Relaxed structures: Sc3As2S

In Sc3As2S, a fraction x of the S atoms was replaced by Te. Every composition used one cell of 12 atoms with 2 of these sites, and the atoms and the lattice relaxed.

Sc3As2S (C2/m), relaxed in r2SCAN (our DFT code):
{"group": "C2/m", "cell": {"a": 6.604, "b": 11.43, "c": 3.812, "beta": 125.22}, "sites": [["As", "4h", 0, 0.1668, 0.5], ["S", "2d", 0, 0.5, 0.5], ["Sc", "2a", 0, 0, 0], ["Sc", "4g", 0, 0.3338, 0]]}

Sc3As2S (C2/m), relaxed in PBEsol (our DFT code):
{"group": "C2/m", "cell": {"a": 6.527, "b": 11.293, "c": 3.767, "beta": 125.2}, "sites": [["As", "4h", 0, 0.1674, 0.5], ["S", "2d", 0, 0.5, 0.5], ["Sc", "2a", 0, 0, 0], ["Sc", "4g", 0, 0.3355, 0]]}

Sc3As2S (C2/m), relaxed in MS1 (VASP):
{"group": "C2/m", "cell": {"a": 6.631, "b": 11.481, "c": 3.827, "beta": 125.16}, "sites": [["As", "4h", 0, 0.167, 0.5], ["S", "2d", 0, 0.5, 0.5], ["Sc", "2a", 0, 0, 0], ["Sc", "4g", 0, 0.3346, 0]]}

Sc3As2S (C2/m), relaxed in r2SCAN+SOC (our DFT code):
{"group": "C2/m", "cell": {"a": 6.603, "b": 11.429, "c": 3.812, "beta": 125.21}, "sites": [["As", "4h", 0, 0.1668, 0.5], ["S", "2d", 0, 0.5, 0.5], ["Sc", "2a", 0, 0, 0], ["Sc", "4g", 0, 0.3337, 0]]}

Sc3As2S (C2/m), relaxed in HSE12s (our DFT code):
{"group": "C2/m", "cell": {"a": 6.589, "b": 11.399, "c": 3.804, "beta": 125.23}, "sites": [["As", "4h", 0, 0.1668, 0.5], ["S", "2d", 0, 0.5, 0.5], ["Sc", "2a", 0, 0, 0], ["Sc", "4g", 0, 0.3341, 0]]}

Sc3As2S (C2/m), relaxed in HSE06 (our DFT code):
{"group": "C2/m", "cell": {"a": 6.588, "b": 11.398, "c": 3.803, "beta": 125.22}, "sites": [["As", "4h", 0, 0.1668, 0.5], ["S", "2d", 0, 0.5, 0.5], ["Sc", "2a", 0, 0, 0], ["Sc", "4g", 0, 0.334, 0]]}

Sc3As2S (C2/m), relaxed in LDA (CP2K):
{"group": "C2/m", "cell": {"a": 6.462, "b": 11.185, "c": 3.729, "beta": 125.21}, "sites": [["As", "4h", 0, 0.1674, 0.5], ["S", "2d", 0, 0.5, 0.5], ["Sc", "2a", 0, 0, 0], ["Sc", "4g", 0, 0.3358, 0]]}

Sc6As4TeS (C2/m), relaxed in PBEsol (our DFT code):
{"group": "C2/m", "cell": {"a": 6.664, "b": 11.524, "c": 6.647, "beta": 109.26}, "sites": [["As", "4g", 0, 0.1684, 0], ["As", "4h", 0, 0.34, 0.5], ["S", "2c", 0, 0, 0.5], ["Sc", "4i", 0.2304, 0, 0.2576], ["Sc", "8j", 0.2367, 0.1751, 0.7383], ["Te", "2b", 0, 0.5, 0]]}

Sc6As4TeS (C2/m), relaxed in MS1 (VASP):
{"group": "C2/m", "cell": {"a": 6.769, "b": 11.714, "c": 6.747, "beta": 109.27}, "sites": [["As", "4g", 0, 0.1677, 0], ["As", "4h", 0, 0.3399, 0.5], ["S", "2c", 0, 0, 0.5], ["Sc", "4i", 0.2304, 0, 0.2576], ["Sc", "8j", 0.2373, 0.176, 0.7394], ["Te", "2b", 0, 0.5, 0]]}

Sc6As4TeS (C2/m), relaxed in r2SCAN+SOC (our DFT code):
{"group": "C2/m", "cell": {"a": 6.739, "b": 11.683, "c": 6.726, "beta": 109.3}, "sites": [["As", "4g", 0, 0.1609, 0], ["As", "4h", 0, 0.3328, 0.5], ["S", "2b", 0, 0.5, 0], ["Sc", "4i", 0.2319, 0.5, 0.759], ["Sc", "8j", 0.2383, 0.3234, 0.2403], ["Te", "2c", 0, 0, 0.5]]}

Sc6As4TeS (C2/m), relaxed in HSE12s (our DFT code):
{"group": "C2/m", "cell": {"a": 6.721, "b": 11.652, "c": 6.71, "beta": 109.26}, "sites": [["As", "4g", 0, 0.1605, 0], ["As", "4h", 0, 0.3329, 0.5], ["S", "2b", 0, 0.5, 0], ["Sc", "4i", 0.2314, 0.5, 0.7587], ["Sc", "8j", 0.2382, 0.3236, 0.2402], ["Te", "2c", 0, 0, 0.5]]}

Sc6As4TeS (C2/m), relaxed in HSE06 (our DFT code):
{"group": "C2/m", "cell": {"a": 6.72, "b": 11.647, "c": 6.708, "beta": 109.27}, "sites": [["As", "4g", 0, 0.1605, 0], ["As", "4h", 0, 0.3327, 0.5], ["S", "2b", 0, 0.5, 0], ["Sc", "4i", 0.2314, 0.5, 0.7585], ["Sc", "8j", 0.2381, 0.3236, 0.2401], ["Te", "2c", 0, 0, 0.5]]}

Sc6As4TeS (C2/m), relaxed in LDA (CP2K):
{"group": "C2/m", "cell": {"a": 6.603, "b": 11.419, "c": 6.586, "beta": 109.27}, "sites": [["As", "4g", 0, 0.1684, 0], ["As", "4h", 0, 0.34, 0.5], ["S", "2c", 0, 0, 0.5], ["Sc", "4i", 0.2303, 0, 0.2576], ["Sc", "8j", 0.2364, 0.175, 0.738], ["Te", "2b", 0, 0.5, 0]]}

Sc3As2Te (C2/m), relaxed in r2SCAN (our DFT code):
{"group": "C2/m", "cell": {"a": 6.878, "b": 11.941, "c": 3.943, "beta": 124.95}, "sites": [["As", "4h", 0, 0.1623, 0.5], ["Sc", "2a", 0, 0, 0], ["Sc", "4g", 0, 0.3144, 0], ["Te", "2d", 0, 0.5, 0.5]]}

Sc3As2Te (C2/m), relaxed in PBEsol (our DFT code):
{"group": "C2/m", "cell": {"a": 6.793, "b": 11.797, "c": 3.896, "beta": 124.96}, "sites": [["As", "4h", 0, 0.1619, 0.5], ["Sc", "2a", 0, 0, 0], ["Sc", "4g", 0, 0.3153, 0], ["Te", "2d", 0, 0.5, 0.5]]}

Sc3As2Te (C2/m), relaxed in MS1 (VASP):
{"group": "C2/m", "cell": {"a": 6.897, "b": 11.977, "c": 3.955, "beta": 124.97}, "sites": [["As", "4h", 0, 0.1615, 0.5], ["Sc", "2a", 0, 0, 0], ["Sc", "4g", 0, 0.3138, 0], ["Te", "2d", 0, 0.5, 0.5]]}

Sc3As2Te (C2/m), relaxed in r2SCAN+SOC (our DFT code):
{"group": "C2/m", "cell": {"a": 6.877, "b": 11.938, "c": 3.942, "beta": 124.95}, "sites": [["As", "4h", 0, 0.1623, 0.5], ["Sc", "2a", 0, 0, 0], ["Sc", "4g", 0, 0.3144, 0], ["Te", "2d", 0, 0.5, 0.5]]}

Sc3As2Te (C2/m), relaxed in HSE06 (our DFT code):
{"group": "C2/m", "cell": {"a": 6.856, "b": 11.904, "c": 3.931, "beta": 124.96}, "sites": [["As", "4h", 0, 0.162, 0.5], ["Sc", "2a", 0, 0, 0], ["Sc", "4g", 0, 0.3145, 0], ["Te", "2d", 0, 0.5, 0.5]]}

Sc3As2Te (C2/m), relaxed in LDA (CP2K):
{"group": "C2/m", "cell": {"a": 6.735, "b": 11.689, "c": 3.864, "beta": 124.98}, "sites": [["As", "4h", 0, 0.162, 0.5], ["Sc", "2a", 0, 0, 0], ["Sc", "4g", 0, 0.3153, 0], ["Te", "2d", 0, 0.5, 0.5]]}
